Crystal record: Bi4SeS3I4 (Pm)

This crystal was modelled from BiSI (Pnma) by replacing 25% of the S by Se in an ordered pattern.

Method
The geometry is from r2SCAN (VASP, 450 eV cutoff) under symmetry constraints. Single-point runs followed with G0W0@PBE (VASP). Values from PBEsol (GPAW) follow a separate relaxation.

Computing times, on virtual CPUs of a shared Intel Xeon server
Method | k-points | One run
r2SCAN (VASP) | 3×6×2 | not given
r2SCAN (GPAW) | 3×6×2 | 7.3 min on 8 CPUs
PBEsol (GPAW) | 3×6×2 | 3.1 min on 2 CPUs
GLLB-SC (GPAW) | 3×6×2 | 2.7 min on 2 CPUs
HSE06+D3(BJ) (VASP) | 2×3×1 | not given
G0W0@PBE (VASP) | 1×3×1 | not given
One run is the wall time to compute the 12-atom cell from scratch, at fixed geometry with those k-points, plus any analysis of its bands, orbitals and charges, which differs between methods.

A machine-learned potential finds that this structure, once disturbed, distorts and gains at least 14 meV per atom. The G0W0@PBE k-mesh misses a band edge, which was reached by a step of 0.40 eV along the r2SCAN bands. Spin-orbit coupling is left out of the properties listed below, though the crystal holds Bi and I. The formation energy's elemental references include the I2 molecule and the S8 molecule.

Properties
Property | Method and value
Band gap (eV) | r2SCAN gives 2.03, G0W0@PBE gives 2.48, PBEsol gives 1.52
Formation energy (eV/atom) | r2SCAN gives −0.562, PBEsol gives −0.541
Volume per atom (Å³) | r2SCAN gives 33.40, PBEsol gives 30.45
Harmonic-mean electron mass (m_e) | r2SCAN gives 0.388, PBEsol gives 0.303

In r2SCAN the gap is nearly direct; the valence edge is mainly I p and Se p; the conduction edge is mainly Bi p.

Stability
At 0 K, local-orbital LDA in the program CP2K finds no imaginary vibration at the zone centre.

Structure
The crystal is monoclinic (Pm). Its primitive cell in fractional coordinates:
a, b, c = 8.836, 4.212, 10.768 Å; α, β, γ = 90°, 90.55°, 90°
Se 0.8288 0.75 0.0436
S 0.6584 0.25 0.5417
S 0.3427 0.75 0.4577
S 0.1582 0.25 0.9621
I 0.9881 0.25 0.324
I 0.5127 0.75 0.8196
I 0.4817 0.25 0.1802
I 0.0241 0.75 0.6745
Bi 0.8864 0.25 0.8698
Bi 0.1196 0.75 0.1266
Bi 0.3821 0.25 0.6217
Bi 0.6173 0.75 0.3784